Relaxed structures: Zn3SSeTe

In Zn3SSeTe, one Se atom in 5 was replaced by P, Cl or I. All runs used one cell of 30 atoms, in which the atoms and the lattice relaxed.

Zn3SSeTe (Imm2), relaxed in r2SCAN+D4:
{"group": "Imm2", "cell": {"a": 4.045, "b": 4.046, "c": 16.996}, "sites": [["S", "2b", 0, 0.5, 0.9119], ["Se", "2b", 0, 0.5, 0.2574], ["Te", "2b", 0, 0.5, 0.5806], ["Zn", "2a", 0, 0, 0.339], ["Zn", "2a", 0, 0, 0.6755], ["Zn", "2a", 0, 0, 0.9854]]}

P substituting for Se in Zn3SSeTe (Imm2), 1 in 5, relaxed in r2SCAN:
30
Lattice="-3.9677 8.1085 0 7.9436 4.0582 0 -1.9879 -6.0833 -8.6543" pbc="T T T"
Zn -1.987 -2.019 -8.382
Zn 1.985 -2.027 -8.387
Zn -1.993 2.027 -8.408
Zn 1.994 2.028 -8.408
Zn 1.988 6.074 -8.382
S 0.003 -2.024 -7.114
S 3.966 -2.03 -7.114
S -3.963 2.025 -7.119
S 0.001 2.028 -7.123
S 3.965 2.03 -7.119
Zn -0.008 0 -5.871
Zn 0.01 4.055 -5.871
Zn 3.973 4.057 -5.877
Zn 4.092 0.001 -5.803
Zn -4.091 4.054 -5.803
Se 1.996 -0.002 -4.45
Se -1.994 4.057 -4.45
P 1.989 8.111 -4.452
Se -1.988 -0.003 -4.423
Se 1.989 4.058 -4.423
Zn 5.96 1.898 -3.176
Zn 1.985 6.215 -3.176
Zn -1.997 2.037 -3.069
Zn 1.999 2.018 -3.069
Zn -1.983 6.082 -3.071
Te 0.001 2.028 -1.37
Te 4.002 2.036 -1.383
Te 0.024 6.075 -1.388
Te 3.944 6.077 -1.383
Te 3.954 10.146 -1.388

P substituting for Se in Zn3SSeTe (Imm2), 1 in 5, relaxed in PBEsol:
30
Lattice="-3.9348 8.0513 0 7.8785 4.03 0 -1.9719 -6.0406 -8.6087" pbc="T T T"
Zn -1.975 2.011 -8.366
Zn 1.977 2.015 -8.366
Zn -1.971 -2.005 -8.337
Zn 1.968 -2.012 -8.344
Zn 1.973 6.032 -8.337
S 0.003 -2.011 -7.075
S 3.933 -2.013 -7.075
S -3.929 2.012 -7.08
S 0.001 2.013 -7.085
S 3.931 2.014 -7.08
Zn 3.94 4.028 -5.85
Zn -0.009 0 -5.843
Zn 4.055 0.002 -5.779
Zn -4.053 4.025 -5.779
Zn 0.01 4.027 -5.843
Se -1.972 -0.003 -4.396
Se 1.981 -0.003 -4.426
Se -1.979 4.029 -4.426
Se 1.974 4.029 -4.396
P 1.973 8.054 -4.429
Zn 5.912 1.891 -3.159
Zn 1.968 6.166 -3.159
Zn -1.966 6.039 -3.051
Zn -1.981 2.025 -3.049
Zn 1.983 2.001 -3.049
Te 0.001 2.013 -1.36
Te 3.974 2.023 -1.376
Te 0.028 6.031 -1.38
Te 3.906 6.034 -1.376
Te 3.918 10.077 -1.38

P substituting for Se in Zn3SSeTe (Imm2), 1 in 5, relaxed in r2SCAN+D4:
30
Lattice="-3.9501 8.076 0 7.9102 4.0428 0 -1.98 -6.0594 -8.6205" pbc="T T T"
Zn 1.976 -2.019 -8.354
Zn -1.983 2.018 -8.375
Zn 1.985 2.02 -8.375
Zn -1.979 -2.011 -8.347
Zn 1.981 6.05 -8.347
S 0.003 -2.017 -7.085
S 3.949 -2.02 -7.085
S -3.945 2.017 -7.089
S 0.001 2.019 -7.094
S 3.947 2.022 -7.089
Zn 3.956 4.041 -5.855
Zn -0.008 -0.001 -5.85
Zn 4.074 0.002 -5.783
Zn -4.072 4.037 -5.783
Zn 0.01 4.039 -5.85
Se -1.979 -0.003 -4.405
Se 1.988 -0.002 -4.434
Se -1.986 4.041 -4.434
Se 1.981 4.042 -4.405
P 1.981 8.079 -4.435
Zn 5.936 1.894 -3.164
Zn 1.976 6.188 -3.164
Zn -1.988 2.03 -3.057
Zn 1.99 2.009 -3.057
Zn -1.974 6.057 -3.06
Te 0.001 2.019 -1.364
Te 3.986 2.029 -1.378
Te 0.025 6.05 -1.382
Te 3.926 6.053 -1.378
Te 3.937 10.108 -1.382

Cl substituting for Se in Zn3SSeTe (Imm2), 1 in 5, relaxed in r2SCAN:
30
Lattice="-4.0845 8.1683 0 8.1702 4.0848 0 -2.0429 -6.1266 -8.5635" pbc="T T T"
Zn -2.052 -2.048 -8.317
Zn 2.042 -2.042 -8.306
Zn -2.027 2.043 -8.292
Zn 2.027 2.041 -8.292
Zn 2.052 6.132 -8.317
S 4.104 -2.051 -7.058
S -0.019 -2.033 -7.058
S -4.085 2.047 -7.053
S 4.085 2.038 -7.053
S 0 2.042 -7.046
Zn 3.976 -0.01 -5.899
Zn -3.976 4.094 -5.899
Zn 0.011 0.002 -5.808
Zn -0.011 4.082 -5.808
Zn 4.085 4.085 -5.817
Se -2.041 0.012 -4.426
Se 2.045 -0.003 -4.395
Se -2.045 4.088 -4.395
Se 2.042 4.072 -4.426
Cl 2.043 8.169 -4.426
Zn -2.036 2.039 -3.01
Zn 2.036 2.045 -3.01
Zn -2.042 6.126 -3.011
Zn 6.13 2.18 -2.929
Zn 2.041 5.989 -2.929
Te 0 2.042 -1.385
Te 4.073 2.034 -1.376
Te -0.013 6.14 -1.373
Te 4.097 6.135 -1.376
Te 4.099 10.198 -1.373

Cl substituting for Se in Zn3SSeTe (Imm2), 1 in 5, relaxed in PBEsol:
30
Lattice="-4.058 8.1021 0 8.1168 4.0514 0 -2.0294 -6.0768 -8.5062" pbc="T T T"
Zn -2.036 -2.03 -8.263
Zn 2.036 6.081 -8.263
Zn 2.029 -2.025 -8.248
Zn -2.017 2.027 -8.232
Zn 2.017 2.024 -8.232
S -0.018 -2.017 -7.015
S 4.076 -2.034 -7.015
S -4.062 2.028 -7.009
S 0 2.026 -7.001
S 4.062 2.023 -7.009
Zn 3.959 -0.009 -5.854
Zn -3.959 4.06 -5.854
Zn 0.014 0.002 -5.771
Zn -0.014 4.049 -5.771
Zn 4.059 4.051 -5.778
Se -2.027 0.004 -4.398
Se 2.032 0.001 -4.364
Se -2.032 4.05 -4.364
Se 2.027 4.047 -4.398
Cl 2.029 8.102 -4.387
Zn -2.022 2.015 -2.988
Zn 2.022 2.037 -2.988
Zn -2.029 6.077 -2.992
Zn 6.089 2.143 -2.912
Zn 2.028 5.959 -2.912
Te 0 2.026 -1.377
Te 4.044 2.017 -1.367
Te -0.015 6.092 -1.365
Te 4.073 6.086 -1.367
Te 4.074 10.112 -1.365

Cl substituting for Se in Zn3SSeTe (Imm2), 1 in 5, relaxed in r2SCAN+D4:
30
Lattice="-4.0673 8.1379 0 8.1359 4.0697 0 -2.0343 -6.1038 -8.5218" pbc="T T T"
Zn -2.043 -2.039 -8.276
Zn 2.034 -2.034 -8.263
Zn 2.043 6.108 -8.276
Zn -2.02 2.036 -8.249
Zn 2.02 2.033 -8.249
S -0.02 -2.024 -7.022
S 4.087 -2.045 -7.022
S -4.069 2.04 -7.017
S 0 2.035 -7.01
S 4.069 2.029 -7.017
Zn 3.964 -0.011 -5.869
Zn -3.963 4.08 -5.869
Zn 0.012 0.003 -5.78
Zn -0.012 4.066 -5.78
Zn 4.068 4.069 -5.791
Se -2.033 0.012 -4.405
Se 2.038 -0.003 -4.372
Se -2.037 4.072 -4.372
Se 2.033 4.057 -4.405
Cl 2.034 8.138 -4.405
Zn -2.028 2.031 -2.995
Zn 2.029 2.038 -2.995
Zn -2.033 6.103 -2.995
Zn 6.104 2.161 -2.925
Zn 2.032 5.978 -2.925
Te 0 2.035 -1.377
Te 4.058 2.026 -1.369
Te -0.011 6.118 -1.366
Te 4.078 6.112 -1.369
Te 4.08 10.158 -1.366

I substituting for Se in Zn3SSeTe (Imm2), 1 in 5, relaxed in r2SCAN:
30
Lattice="-4.1117 8.2137 0 8.2249 4.1076 0 -2.0566 -6.1607 -8.6235" pbc="T T T"
Zn -2.079 -2.076 -8.359
Zn 2.056 -2.053 -8.367
Zn -2.017 2.041 -8.36
Zn 2.017 2.066 -8.36
Zn 2.08 6.183 -8.359
S 4.116 -2.075 -7.132
S -0.004 -2.031 -7.132
S -4.086 2.046 -7.127
S 0 2.054 -7.101
S 4.086 2.061 -7.127
Zn 3.853 -0.01 -6.043
Zn -3.853 4.117 -6.043
Zn -0.01 0.003 -5.862
Zn 0.011 4.104 -5.862
Zn 4.113 4.107 -5.863
Se -2.064 0.051 -4.459
Se 2.064 4.056 -4.459
Se 2.015 -0.012 -4.433
Se -2.014 4.119 -4.433
I 2.057 8.214 -4.409
Zn 2.039 2.032 -3.035
Zn -2.039 2.075 -3.035
Zn -2.056 6.16 -3.041
Zn 6.166 2.362 -2.829
Zn 2.059 5.852 -2.829
Te 0 2.054 -1.392
Te 4.069 2.051 -1.368
Te -0.036 6.144 -1.362
Te 4.156 6.164 -1.368
Te 4.149 10.284 -1.362

I substituting for Se in Zn3SSeTe (Imm2), 1 in 5, relaxed in PBEsol:
30
Lattice="-4.0813 8.152 0 8.1636 4.0765 0 -2.0412 -6.1143 -8.5675" pbc="T T T"
Zn -2.061 -2.061 -8.307
Zn 2.041 -2.038 -8.31
Zn -2.005 2.027 -8.303
Zn 2.005 2.049 -8.303
Zn 2.062 6.137 -8.307
S 4.087 -2.061 -7.088
S -0.006 -2.015 -7.088
S -4.06 2.03 -7.083
S 0 2.038 -7.056
S 4.061 2.046 -7.083
Zn 3.841 -0.01 -5.995
Zn -3.84 4.086 -5.995
Zn -0.007 0.003 -5.826
Zn 0.007 4.073 -5.826
Zn 4.082 4.076 -5.827
Se -2.047 0.048 -4.433
Se 2.002 -0.011 -4.403
Se 2.048 4.028 -4.433
Se -2.002 4.087 -4.403
I 2.041 8.152 -4.373
Zn 2.025 2.02 -3.017
Zn -2.025 2.056 -3.017
Zn -2.041 6.114 -3.021
Zn 6.119 2.332 -2.816
Zn 2.045 5.821 -2.816
Te 0 2.038 -1.385
Te 4.035 2.035 -1.357
Te -0.038 6.1 -1.352
Te 4.129 6.118 -1.357
Te 4.121 10.204 -1.352

I substituting for Se in Zn3SSeTe (Imm2), 1 in 5, relaxed in r2SCAN+D4:
30
Lattice="-4.0954 8.1819 0 8.1922 4.0917 0 -2.0484 -6.1368 -8.5814" pbc="T T T"
Zn -2.071 -2.067 -8.316
Zn 2.048 -2.045 -8.323
Zn -2.01 2.034 -8.317
Zn 2.01 2.057 -8.317
Zn 2.071 6.159 -8.316
S 4.101 -2.07 -7.097
S -0.006 -2.021 -7.097
S -4.071 2.038 -7.092
S 0 2.046 -7.066
S 4.071 2.054 -7.092
Zn 3.839 -0.011 -6.014
Zn -3.839 4.102 -6.014
Zn -0.01 0.004 -5.835
Zn 0.011 4.087 -5.835
Zn 4.096 4.091 -5.837
Se 2.006 -0.012 -4.41
Se -2.056 0.051 -4.439
Se 2.056 4.04 -4.439
Se -2.006 4.103 -4.41
I 2.049 8.182 -4.389
Zn 2.031 2.024 -3.02
Zn -2.031 2.067 -3.02
Zn -2.048 6.136 -3.025
Zn 6.141 2.349 -2.82
Zn 2.051 5.834 -2.82
Te 0 2.046 -1.384
Te 4.053 2.043 -1.361
Te -0.035 6.122 -1.355
Te 4.14 6.14 -1.361
Te 4.133 10.243 -1.355
